Computed properties of BaAl2S4 (Ama2)

This crystal was built from BaAl2O4 (Ama2) by replacing O by S.

r2SCAN: meta-GGA DFT (our DFT code), gave the structure
HSE06: hybrid DFT (VASP), at the r2SCAN geometry
PBEsol: plane-wave DFT (our DFT code), relaxed for itself

Computing times, on virtual CPUs of a shared AMD EPYC server
Method | k-points | One run
r2SCAN (our DFT code) | 2×5×5 | 76 s on 1 CPU
PBEsol (our DFT code) | 2×5×5 | 43 s on 1 CPU
TASK (GPAW) | 2×5×5 | not given
HSE06 (VASP) | 1×3×3 | not given
revPBE0 (our DFT code) | 1×3×3 | 44 s on 1 CPU
HSE06+BSE (VASP) | 2×4×4 | not given
One run is the wall time to compute the 14-atom cell from scratch, at fixed geometry with those k-points, plus any analysis of its bands, orbitals and charges, which differs between methods. The time of a method with +BSE in its name includes its semilocal bands and screening, but not the run whose gap it borrows.

A machine-learned potential finds that this structure, once disturbed, distorts and gains at least 21 meV per atom. The formation energy's elemental references include the S8 molecule.

data_BaAl2S4
_symmetry_space_group_name_H-M 'Ama2'
_symmetry_Int_Tables_number 40
_cell_length_a 10.521
_cell_length_b 11.142
_cell_length_c 6.305
_cell_angle_alpha 90
_cell_angle_beta 90
_cell_angle_gamma 90
loop_
_atom_site_label
_atom_site_fract_x
_atom_site_fract_y
_atom_site_fract_z
S1 0 0 0.6602
S2 0.25 0.2836 0.1456
S3 0.5541 0.1717 0.1554
Al1 0.0561 0.3245 0.0097
Ba1 0.25 0.0162 0.9599

At 0 K, r2SCAN finds it unstable, with imaginary vibration at the zone centre (down to 51i cm⁻¹).

Property | r2SCAN | HSE06 | PBEsol
Band gap (eV) | 3.82 | 4.45 | 3.30
Formation energy (eV/atom) | −1.689 | n/a | −1.450
Volume per atom (Å³) | 26.39 | n/a | 25.64
Harmonic-mean electron mass (m_e) | 1.069 | n/a | n/a
Long-wavelength refractive index | 2.03 | n/a | 2.16
Highest TO phonon at Γ (cm⁻¹) | 488 | n/a | 480

In r2SCAN the gap is indirect; the valence edge is mainly S p. TASK in the program GPAW disagrees on the harmonic-mean electron mass, giving 0.693 m_e. Excitons were added by the Bethe-Salpeter equation (HSE06+BSE, in VASP), on r2SCAN bands moved rigidly to the gap of HSE06. In tests, such excitons' binding energies lay 10 to 90% above those of published calculations. The ions are held still. In a polar crystal their screening weakens the real binding, at times severalfold if it is well under 1 eV. The equation's k-mesh and limited bands can put its refractive index 5% off, or 10% near the absorption edge. HSE06's gap is often 1 to 3 eV too narrow in a wide-gap crystal, and about 1 eV in a thin film, which puts the excitons too low by as much, and an index up to 15% too high. In HSE06+BSE, the lowest direct exciton's binding energy is 0.68 eV and the mean refractive index at 589 nm is 2.28. The binding energy counts from the smallest direct gap, and that exciton is dark or weak.